Relaxed structures: SnSi4C5

In SnSi4C5, one C atom in 15 (site 5 of 5) was replaced by B, N or P. All runs used one cell of 30 atoms, in which the atoms and the lattice relaxed.

B substituting for C (site 5 of 5) in SnSi4C5 (R3m), 1 in 15, relaxed in PBE (VASP):
30
Lattice="-4.8013 -2.772 0.0002 -4.8014 2.7721 0.0003 1.6011 -0.9244 -13.2563" pbc="T T T"
Si -3.231 -1.866 -12.62
Si -6.401 -1.813 -12.62
Si -4.77 0.906 -12.621
C -3.224 -1.861 -10.692
C -6.402 -1.821 -10.692
C -4.781 0.912 -10.692
Si -4.801 -0.923 -10.089
Si -1.602 -0.923 -10.135
Si -3.202 1.848 -10.089
C -1.603 -0.922 -8.254
C -4.799 -0.922 -8.222
C -3.201 1.845 -8.222
Sn -6.402 0.007 -7.276
Sn -3.196 -0.003 -7.264
Sn -0.006 -0.003 -7.277
C -6.4 0 -5.08
C -3.198 -0.002 -5.059
C 0 -0.001 -5.08
Si -3.199 -1.858 -4.46
Si -6.392 -1.844 -4.46
Si -4.808 0.928 -4.46
C -3.2 -1.868 -2.57
C -6.384 -1.839 -2.57
C -4.816 0.932 -2.57
Si -3.199 -0.001 -1.952
Si -6.4 -0.001 -1.923
Si 0.001 -0.001 -1.923
C -6.402 0 -0.007
B -3.201 0 -0.006
C 0 0 -0.008

N substituting for C (site 5 of 5) in SnSi4C5 (R3m), 1 in 15, relaxed in PBE (VASP):
30
Lattice="-4.7856 -2.7618 0.0003 -4.7866 2.7636 0.0007 1.5969 -0.922 -13.1034" pbc="T T T"
Si -3.216 -1.856 -12.49
Si -6.381 -1.811 -12.49
Si -4.757 0.905 -12.492
C -3.179 -1.835 -10.614
C -4.795 0.927 -10.615
C -1.595 0.908 -10.614
Si -4.785 -0.92 -9.992
Si -1.594 -0.921 -9.978
Si -3.19 1.842 -9.992
C -7.978 -0.918 -8.149
C -4.788 -0.92 -8.15
C -1.594 -0.921 -8.138
Sn -4.784 -2.76 -7.203
Sn -6.382 -0.002 -7.203
Sn -3.192 0.001 -7.21
C -4.783 -2.762 -4.985
C -6.38 0 -4.985
C -3.191 0.001 -4.99
Si -3.189 -1.837 -4.403
Si -4.782 0.919 -4.402
Si -1.598 0.918 -4.403
C -3.19 -1.834 -2.485
C -4.779 0.918 -2.484
C -1.601 0.917 -2.485
Si -6.381 0.001 -1.9
Si -3.189 0 -1.914
Si 0 0 -1.9
C -4.784 -2.759 -0.01
C -6.383 -0.002 -0.01
N -3.191 0.001 -0.023

P substituting for C (site 5 of 5) in SnSi4C5 (R3m), 1 in 15, relaxed in PBE (VASP):
30
Lattice="-4.8549 -2.8088 0.001 -4.8499 2.8001 0.002 1.6207 -0.9357 -13.2787" pbc="T T T"
P -1.615 -0.938 -13.276
Si -3.439 -1.998 -12.566
Si -6.464 -1.637 -12.565
Si -4.635 0.806 -12.562
C -3.262 -1.904 -10.683
C -6.457 -1.837 -10.682
C -4.801 0.901 -10.682
Si -1.611 -0.941 -10.115
Si -4.84 -0.943 -10.036
Si -3.223 1.857 -10.036
C -1.615 -0.938 -8.26
C -4.844 -0.939 -8.198
C -3.229 1.859 -8.198
Sn -6.467 0.002 -7.308
Sn -3.219 -0.012 -7.291
Sn -0.006 -0.006 -7.31
C -6.472 -0.001 -5.094
C -3.236 -0.002 -5.052
C -0.005 0 -5.096
Si -6.457 -1.861 -4.517
Si -3.242 -1.892 -4.517
Si -4.874 0.944 -4.515
C -6.454 -1.857 -2.591
C -3.244 -1.897 -2.592
C -4.883 0.949 -2.59
Si -3.242 0.001 -2.2
Si -4.859 -2.805 -1.952
Si -6.475 -0.004 -1.951
C -6.471 -0.004 -0.008
C -0.001 0 -0.01
